Relaxed structures: Mg6CdZnO8

A uniaxial stress strained Mg6CdZnO8 along [001]. Positive strain is tensile. The atoms and the rest of the lattice relaxed, so that the only stress is the imposed one.

Mg6CdZnO8 (P4/mmm), -2% uniaxial strain along [001], relaxed in PBEsol (VASP):
{"group": "P4/mmm", "cell": {"a": 4.351, "c": 8.409}, "sites": [["Cd", "1b", 0, 0, 0.5], ["Mg", "1c", 0.5, 0.5, 0], ["Mg", "1d", 0.5, 0.5, 0.5], ["Mg", "4i", 0, 0.5, 0.2443], ["O", "2e", 0, 0.5, 0.5], ["O", "2f", 0, 0.5, 0], ["O", "2g", 0, 0, 0.2351], ["O", "2h", 0.5, 0.5, 0.2506], ["Zn", "1a", 0, 0, 0]]}

Mg6CdZnO8 (P4/mmm), -1% uniaxial strain along [001], relaxed in PBEsol (VASP):
{"group": "P4/mmm", "cell": {"a": 4.337, "c": 8.495}, "sites": [["Cd", "1b", 0, 0, 0.5], ["Mg", "1c", 0.5, 0.5, 0], ["Mg", "1d", 0.5, 0.5, 0.5], ["Mg", "4i", 0, 0.5, 0.244], ["O", "2e", 0, 0.5, 0.5], ["O", "2f", 0, 0.5, 0], ["O", "2g", 0, 0, 0.235], ["O", "2h", 0.5, 0.5, 0.2504], ["Zn", "1a", 0, 0, 0]]}

Mg6CdZnO8 (P4/mmm), +1% uniaxial strain along [001], relaxed in PBEsol (VASP):
{"group": "P4/mmm", "cell": {"a": 4.313, "c": 8.666}, "sites": [["Cd", "1b", 0, 0, 0.5], ["Mg", "1c", 0.5, 0.5, 0], ["Mg", "1d", 0.5, 0.5, 0.5], ["Mg", "4i", 0, 0.5, 0.2432], ["O", "2e", 0, 0.5, 0.5], ["O", "2f", 0, 0.5, 0], ["O", "2g", 0, 0, 0.2348], ["O", "2h", 0.5, 0.5, 0.25], ["Zn", "1a", 0, 0, 0]]}

Mg6CdZnO8 (P4/mmm), +2% uniaxial strain along [001], relaxed in PBEsol (VASP):
{"group": "P4/mmm", "cell": {"a": 4.302, "c": 8.752}, "sites": [["Cd", "1b", 0, 0, 0.5], ["Mg", "1c", 0.5, 0.5, 0], ["Mg", "1d", 0.5, 0.5, 0.5], ["Mg", "4i", 0, 0.5, 0.2427], ["O", "2e", 0, 0.5, 0.5], ["O", "2f", 0, 0.5, 0], ["O", "2g", 0, 0, 0.2346], ["O", "2h", 0.5, 0.5, 0.2497], ["Zn", "1a", 0, 0, 0]]}

Mg6CdZnO8 (P4/mmm), +2% uniaxial strain along [001], other dimensions held, relaxed in PBEsol (VASP):
{"group": "P4/mmm", "cell": {"a": 4.325, "c": 8.752}, "sites": [["Cd", "1b", 0, 0, 0.5], ["Mg", "1c", 0.5, 0.5, 0], ["Mg", "1d", 0.5, 0.5, 0.5], ["Mg", "4i", 0, 0.5, 0.2426], ["O", "2e", 0, 0.5, 0.5], ["O", "2f", 0, 0.5, 0], ["O", "2g", 0, 0, 0.2345], ["O", "2h", 0.5, 0.5, 0.2496], ["Zn", "1a", 0, 0, 0]]}
